Relaxed structures: LaGaAl3

Films of LaGaAl3 with (100) faces were cut to different thicknesses. Each has the bulk's composition, and bare surfaces. The in-plane lattice was held at the bulk's, and all atoms relaxed.

The (100) surface of LaGaAl3 (I4mm), 4.3 Å film, relaxed in r2SCAN:
10
Lattice="4.3185 0 0 0 11.1044 0 0 0 15.1294" pbc="T T F"
Al 2.159 1.331 6.365
Al 0 2.901 6.369
Al 0 8.257 6.463
Ga 2.159 9.75 6.483
La 2.159 5.596 6.627
La 0 0.044 8.503
Ga 0 4.198 8.646
Al 2.159 2.705 8.667
Al 0 6.883 8.764
Al 2.159 8.454 8.76

The (100) surface of LaGaAl3 (I4mm), 4.3 Å film, relaxed in PBEsol:
10
Lattice="4.2591 0 0 0 11.1654 0 0 0 15.1294" pbc="T T F"
Al 2.13 1.346 6.36
Al 0 2.958 6.37
Al 0 8.269 6.466
Ga 2.13 9.799 6.472
La 2.13 5.617 6.691
La 0 0.034 8.438
Al 2.13 2.686 8.664
Ga 0 4.216 8.658
Al 0 6.929 8.77
Al 2.13 8.54 8.76

The (100) surface of LaGaAl3 (I4mm), 6.4 Å film, relaxed in r2SCAN:
15
Lattice="4.3185 0 0 0 11.1044 0 0 0 17.2589" pbc="T T F"
Al 2.159 1.318 6.349
Al 0 2.863 6.396
Al 0 8.337 6.395
Ga 2.159 9.78 6.373
La 2.159 5.545 6.544
Al 2.159 2.678 8.629
Ga 0 4.294 8.629
Al 0 6.847 8.629
Al 2.159 8.458 8.629
La 0 11.096 8.629
La 2.159 5.545 10.715
Al 2.159 1.318 10.91
Al 0 2.863 10.863
Al 0 8.337 10.863
Ga 2.159 9.78 10.886

The (100) surface of LaGaAl3 (I4mm), 6.4 Å film, relaxed in PBEsol:
15
Lattice="4.2591 0 0 0 11.1654 0 0 0 17.2589" pbc="T T F"
Al 2.13 1.313 6.372
Al 0 2.91 6.389
Al 0 8.354 6.391
Ga 2.13 9.842 6.386
La 2.13 5.572 6.563
Al 2.13 2.699 8.629
Ga 0 4.328 8.629
Al 0 6.877 8.629
Al 2.13 8.509 8.629
La 0 11.151 8.629
La 2.13 5.572 10.696
Al 2.13 1.313 10.887
Al 0 2.91 10.87
Al 0 8.354 10.868
Ga 2.13 9.842 10.873

The (100) surface of LaGaAl3 (I4mm), 8.5 Å film, relaxed in r2SCAN:
20
Lattice="4.3185 0 0 0 11.1044 0 0 0 19.3883" pbc="T T F"
Al 2.159 1.329 6.326
Al 0 2.85 6.426
Al 0 8.353 6.42
Ga 2.159 9.793 6.362
La 2.159 5.526 6.571
Al 2.159 2.741 8.569
Ga 0 4.298 8.642
Al 0 6.83 8.609
Al 2.159 8.402 8.576
La 0 11.1 8.57
Ga 2.159 9.85 10.747
Al 2.159 1.277 10.779
Al 0 2.85 10.812
La 2.159 5.548 10.819
Al 0 8.293 10.819
La 0 11.079 12.817
Al 2.159 2.801 12.968
Ga 0 4.241 13.027
Al 2.159 8.403 12.962
Al 0 6.882 13.062

The (100) surface of LaGaAl3 (I4mm), 8.5 Å film, relaxed in PBEsol:
20
Lattice="4.2591 0 0 0 11.1654 0 0 0 19.3883" pbc="T T F"
Al 2.13 1.327 6.329
Al 0 2.903 6.44
Al 0 8.361 6.447
Ga 2.13 9.852 6.365
La 2.13 5.564 6.62
Al 2.13 2.754 8.56
Al 0 6.85 8.647
Al 2.13 8.455 8.572
La 0 11.159 8.558
Ga 0 4.334 8.668
Al 2.13 1.268 10.742
Ga 2.13 9.917 10.72
Al 0 2.872 10.816
La 2.13 5.577 10.83
Al 0 8.337 10.828
La 0 11.147 12.768
Al 2.13 2.778 12.942
Al 2.13 8.486 12.948
Ga 0 4.269 13.024
Al 0 6.91 13.059

The (100) surface of LaGaAl3 (I4mm), 10.6 Å film, relaxed in r2SCAN:
25
Lattice="4.3185 0 0 0 11.1044 0 0 0 21.5177" pbc="T T F"
Al 2.159 1.328 6.302
Ga 2.159 9.801 6.333
Al 0 2.825 6.435
Al 0 8.386 6.407
La 2.159 5.511 6.564
Al 2.159 2.748 8.554
Ga 0 4.314 8.61
Al 0 6.832 8.561
Al 2.159 8.398 8.557
La 0 11.094 8.575
Al 2.159 1.284 10.759
Al 0 2.83 10.759
La 2.159 5.554 10.759
Al 0 8.311 10.759
Ga 2.159 9.829 10.759
Ga 0 4.314 12.907
La 0 11.094 12.943
Al 2.159 2.748 12.964
Al 0 6.832 12.957
Al 2.159 8.398 12.961
La 2.159 5.511 14.953
Al 0 2.825 15.083
Al 0 8.386 15.111
Al 2.159 1.328 15.215
Ga 2.159 9.801 15.185

The (100) surface of LaGaAl3 (I4mm), 10.6 Å film, relaxed in PBEsol:
25
Lattice="4.2591 0 0 0 11.1654 0 0 0 21.5177" pbc="T T F"
Al 2.13 1.317 6.334
Ga 2.13 9.868 6.358
Al 0 2.871 6.47
Al 0 8.402 6.454
La 2.13 5.547 6.631
Al 2.13 2.757 8.569
Ga 0 4.349 8.642
Al 0 6.853 8.603
Al 2.13 8.453 8.571
La 0 11.153 8.607
Al 2.13 1.269 10.759
Al 0 2.84 10.759
La 2.13 5.58 10.759
Al 0 8.371 10.759
Ga 2.13 9.903 10.759
Al 2.13 2.757 12.949
Ga 0 4.349 12.876
Al 0 6.853 12.915
Al 2.13 8.453 12.947
La 0 11.153 12.911
La 2.13 5.547 14.887
Al 0 2.871 15.048
Al 0 8.402 15.064
Al 2.13 1.317 15.183
Ga 2.13 9.868 15.159
